Relaxed structures: LiBeAs

In LiBeAs, every Li atom was replaced by Na, Ag or Au. Each began in the structure of LiBeAs, and the atoms and the lattice relaxed within its symmetry.

LiBeAs (P63mc), relaxed in PBEsol (GPAW):
{"group": "P6_3mc", "cell": {"a": 3.857, "c": 6.204}, "sites": [["As", "2b", "1/3", "2/3", 0.7875], ["Be", "2b", "1/3", "2/3", 0.1784], ["Li", "2a", 0, 0, 0.4994]]}

LiBeAs (P63mc), relaxed in AM05 (VASP):
{"group": "P6_3mc", "cell": {"a": 3.849, "c": 6.185}, "sites": [["As", "2b", "1/3", "2/3", 0.7875], ["Be", "2b", "1/3", "2/3", 0.1784], ["Li", "2a", 0, 0, 0.4995]]}

LiBeAs (P63mc), relaxed in BEEF-vdW (VASP):
{"group": "P6_3mc", "cell": {"a": 3.87, "c": 6.261}, "sites": [["As", "2b", "1/3", "2/3", 0.7883], ["Be", "2b", "1/3", "2/3", 0.1776], ["Li", "2a", 0, 0, 0.4994]]}

LiBeAs (P63mc), relaxed in r2SCAN+D4 (VASP):
{"group": "P6_3mc", "cell": {"a": 3.847, "c": 6.224}, "sites": [["As", "2b", "1/3", "2/3", 0.7884], ["Be", "2b", "1/3", "2/3", 0.1789], ["Li", "2a", 0, 0, 0.498]]}

NaBeAs (P63/mmc), relaxed in AM05 (VASP):
{"group": "P6_3/mmc", "cell": {"a": 3.815, "c": 8.93}, "sites": [["As", "2c", "1/3", "2/3", 0.25], ["Be", "2d", "1/3", "2/3", 0.75], ["Na", "2a", 0, 0, 0]]}

NaBeAs (P63/mmc), relaxed in r2SCAN+D4 (VASP):
{"group": "P6_3/mmc", "cell": {"a": 3.811, "c": 8.795}, "sites": [["As", "2c", "1/3", "2/3", 0.25], ["Be", "2d", "1/3", "2/3", 0.75], ["Na", "2a", 0, 0, 0]]}

AgBeAs (P63/mmc), unstable to distortion according to a learned potential, relaxed in r2SCAN (our DFT code):
{"group": "P6_3/mmc", "cell": {"a": 3.782, "c": 8.143}, "sites": [["Ag", "2a", 0, 0, 0], ["As", "2c", "1/3", "2/3", 0.25], ["Be", "2d", "1/3", "2/3", 0.75]]}

AgBeAs (P63/mmc), unstable to distortion according to a learned potential, relaxed in PBEsol (GPAW):
{"group": "P6_3/mmc", "cell": {"a": 3.791, "c": 7.777}, "sites": [["Ag", "2a", 0, 0, 0], ["As", "2c", "1/3", "2/3", 0.25], ["Be", "2d", "1/3", "2/3", 0.75]]}

AgBeAs (P63/mmc), unstable to distortion according to a learned potential, relaxed in AM05 (VASP):
{"group": "P6_3/mmc", "cell": {"a": 3.786, "c": 7.758}, "sites": [["Ag", "2a", 0, 0, 0], ["As", "2c", "1/3", "2/3", 0.25], ["Be", "2d", "1/3", "2/3", 0.75]]}

AgBeAs (P63/mmc), unstable to distortion according to a learned potential, relaxed in BEEF-vdW (VASP):
{"group": "P6_3/mmc", "cell": {"a": 3.814, "c": 8.297}, "sites": [["Ag", "2a", 0, 0, 0], ["As", "2c", "1/3", "2/3", 0.25], ["Be", "2d", "1/3", "2/3", 0.75]]}

AgBeAs (P63/mmc), unstable to distortion according to a learned potential, relaxed in r2SCAN+D4 (VASP):
{"group": "P6_3/mmc", "cell": {"a": 3.772, "c": 8.055}, "sites": [["Ag", "2a", 0, 0, 0], ["As", "2c", "1/3", "2/3", 0.25], ["Be", "2d", "1/3", "2/3", 0.75]]}

AuBeAs (P63mc), unstable to distortion according to a learned potential, relaxed in PBEsol (GPAW):
{"group": "P6_3mc", "cell": {"a": 4.233, "c": 6.553}, "sites": [["As", "2b", "1/3", "2/3", 0.7418], ["Au", "2a", 0, 0, 0.1403], ["Be", "2b", "1/3", "2/3", 0.0832]]}

AuBeAs (P63mc), unstable to distortion according to a learned potential, relaxed in AM05 (VASP):
{"group": "P6_3mc", "cell": {"a": 4.212, "c": 6.556}, "sites": [["As", "2b", "1/3", "2/3", 0.7413], ["Au", "2a", 0, 0, 0.141], ["Be", "2b", "1/3", "2/3", 0.0831]]}

AuBeAs (P63mc), unstable to distortion according to a learned potential, relaxed in BEEF-vdW (VASP):
{"group": "P6_3mc", "cell": {"a": 4.299, "c": 6.679}, "sites": [["As", "2b", "1/3", "2/3", 0.743], ["Au", "2a", 0, 0, 0.1403], ["Be", "2b", "1/3", "2/3", 0.082]]}

AuBeAs (P63mc), unstable to distortion according to a learned potential, relaxed in r2SCAN+D4 (VASP):
{"group": "P6_3mc", "cell": {"a": 4.228, "c": 6.575}, "sites": [["As", "2b", "1/3", "2/3", 0.7404], ["Au", "2a", 0, 0, 0.1443], ["Be", "2b", "1/3", "2/3", 0.0805]]}
